Relaxed structures: MnCoPd6

One point defect at a time was put into MnCoPd6: Pd vacancy (next to 4 Co and 8 Pd); O interstitial. The perfect cell has 32 atoms. Its lattice was held, and the atoms relaxed.

A neutral Pd vacancy (next to 4 Co and 8 Pd) in MnCoPd6 (P4/mmm), 32-atom cell, spin-polarized, relaxed in r2SCAN:
{"group": "I4/mmm", "cell": {"a": 7.713, "c": 15.622}, "sites": [["Co", "8h", 0.248, 0.248, 0], ["Mn", "8f", 0.25, 0.25, 0.25], ["Pd", "2a", 0, 0, 0], ["Pd", "4c", 0, 0.5, 0], ["Pd", "4d", 0, 0.5, 0.25], ["Pd", "4e", 0, 0, 0.2521], ["Pd", "16n", 0, 0.2449, 0.382], ["Pd", "16n", 0, 0.2513, 0.1236]]}

A neutral Pd vacancy (next to 4 Co and 8 Pd) in MnCoPd6 (P4/mmm), 32-atom cell, spin-polarized, relaxed in PBEsol:
{"group": "I4/mmm", "cell": {"a": 7.645, "c": 15.376}, "sites": [["Co", "8h", 0.2484, 0.2484, 0], ["Mn", "8f", 0.25, 0.25, 0.25], ["Pd", "2a", 0, 0, 0], ["Pd", "4c", 0, 0.5, 0], ["Pd", "4d", 0, 0.5, 0.25], ["Pd", "4e", 0, 0, 0.2525], ["Pd", "16n", 0, 0.2449, 0.3831], ["Pd", "16n", 0, 0.251, 0.1237]]}

A neutral O interstitial in MnCoPd6 (P4/mmm), 32-atom cell, spin-polarized, relaxed in r2SCAN:
{"group": "Immm", "cell": {"a": 7.713, "b": 7.713, "c": 15.622}, "sites": [["Co", "8m", 0.2488, 0, 0.2506], ["Mn", "4e", 0.2379, 0, 0], ["Mn", "4f", 0.2409, 0.5, 0], ["O", "2b", 0, 0.5, 0.5], ["Pd", "4g", 0, 0.2512, 0], ["Pd", "4h", 0, 0.2226, 0.5], ["Pd", "4i", 0, 0, 0.1264], ["Pd", "4i", 0, 0, 0.3686], ["Pd", "4j", 0, 0.5, 0.1278], ["Pd", "4j", 0, 0.5, 0.3622], ["Pd", "8l", 0, 0.2464, 0.2477], ["Pd", "16o", 0.2493, 0.2489, 0.3728]]}

A neutral O interstitial in MnCoPd6 (P4/mmm), 32-atom cell, spin-polarized, relaxed in PBEsol:
{"group": "Immm", "cell": {"a": 7.645, "b": 7.645, "c": 15.376}, "sites": [["Co", "8m", 0.2488, 0, 0.251], ["Mn", "4e", 0.2433, 0, 0], ["Mn", "4f", 0.2419, 0.5, 0], ["O", "2b", 0, 0.5, 0.5], ["Pd", "4g", 0, 0.2498, 0], ["Pd", "4h", 0, 0.2224, 0.5], ["Pd", "4i", 0, 0, 0.1259], ["Pd", "4i", 0, 0, 0.3683], ["Pd", "4j", 0, 0.5, 0.1278], ["Pd", "4j", 0, 0.5, 0.3616], ["Pd", "8l", 0, 0.2458, 0.2475], ["Pd", "16o", 0.2493, 0.2495, 0.3726]]}
